Relaxed structures: GeSSe

A uniaxial stress strained GeSSe along [001]. Positive strain is tensile. Indices refer to the conventional cell of the ordered crystal (Cc). On the tetragonal axes of the simpler crystal in which S and Se aren't told apart, [001] is of the type <111>. The atoms and the rest of the lattice relaxed, so that the only stress is the imposed one.

GeSSe (Cc), relaxed in PBE (GPAW):
{"group": "Cc", "cell": {"a": 8.356, "b": 8.415, "c": 6.168, "beta": 130.6}, "sites": [["Ge", "4a", 0.3722, 0.3787, 0.9999], ["S", "4a", 0.2599, 0.3916, 0.2485], ["Se", "4a", 0.2428, 0.1302, 0.7517]]}

GeSSe (Cc), relaxed in PBEsol (VASP):
{"group": "Cc", "cell": {"a": 8.041, "b": 8.106, "c": 6.07, "beta": 129.73}, "sites": [["Ge", "4a", 0.3717, 0.379, 0.9999], ["S", "4a", 0.2529, 0.384, 0.249], ["Se", "4a", 0.2504, 0.1234, 0.7512]]}

GeSSe (Cc), -1% uniaxial strain along [001], relaxed in PBE (GPAW):
{"group": "Cc", "cell": {"a": 8.337, "b": 8.465, "c": 6.106, "beta": 130.45}, "sites": [["Ge", "4a", 0.3721, 0.3782, 0.9992], ["S", "4a", 0.2607, 0.3918, 0.2514], ["Se", "4a", 0.2422, 0.1312, 0.7494]]}

GeSSe (Cc), -1% uniaxial strain along [001], relaxed in PBEsol (VASP):
{"group": "Cc", "cell": {"a": 8.036, "b": 8.185, "c": 6.008, "beta": 129.74}, "sites": [["Ge", "4a", 0.3715, 0.3786, 0.999], ["S", "4a", 0.2537, 0.3849, 0.2515], ["Se", "4a", 0.2498, 0.1249, 0.7495]]}

GeSSe (Cc), -2% uniaxial strain along [001], relaxed in PBE (GPAW):
{"group": "Cc", "cell": {"a": 8.318, "b": 8.528, "c": 6.045, "beta": 130.33}, "sites": [["Ge", "4a", 0.3719, 0.3777, 0.9984], ["S", "4a", 0.2613, 0.3923, 0.2541], ["Se", "4a", 0.2418, 0.1323, 0.7474]]}

GeSSe (Cc), -2% uniaxial strain along [001], relaxed in PBEsol (VASP):
{"group": "Cc", "cell": {"a": 8.029, "b": 8.259, "c": 5.946, "beta": 129.74}, "sites": [["Ge", "4a", 0.3713, 0.3781, 0.9981], ["S", "4a", 0.2544, 0.3858, 0.254], ["Se", "4a", 0.2493, 0.1262, 0.7479]]}

GeSSe (Cc), -3% uniaxial strain along [001], relaxed in PBE (GPAW):
{"group": "Cc", "cell": {"a": 8.311, "b": 8.593, "c": 5.981, "beta": 130.28}, "sites": [["Ge", "4a", 0.3718, 0.3771, 0.9977], ["S", "4a", 0.262, 0.393, 0.2567], ["Se", "4a", 0.2412, 0.1333, 0.7456]]}

GeSSe (Cc), -3% uniaxial strain along [001], relaxed in PBEsol (VASP):
{"group": "Cc", "cell": {"a": 8.029, "b": 8.338, "c": 5.883, "beta": 129.79}, "sites": [["Ge", "4a", 0.3711, 0.3775, 0.9971], ["S", "4a", 0.255, 0.3869, 0.2561], ["Se", "4a", 0.2489, 0.1272, 0.7468]]}

GeSSe (Cc), -3% uniaxial strain along [001], other dimensions held, relaxed in PBE (GPAW):
{"group": "Cc", "cell": {"a": 8.251, "b": 8.415, "c": 5.983, "beta": 129.75}, "sites": [["Ge", "4a", 0.3722, 0.377, 0.9988], ["S", "4a", 0.2609, 0.3892, 0.2576], ["Se", "4a", 0.2419, 0.13, 0.7437]]}

GeSSe (Cc), -3% uniaxial strain along [001], other dimensions held, relaxed in PBEsol (VASP):
{"group": "Cc", "cell": {"a": 7.942, "b": 8.111, "c": 5.887, "beta": 128.87}, "sites": [["Ge", "4a", 0.3717, 0.3774, 0.9987], ["S", "4a", 0.2538, 0.3818, 0.2579], ["Se", "4a", 0.2496, 0.1231, 0.7434]]}
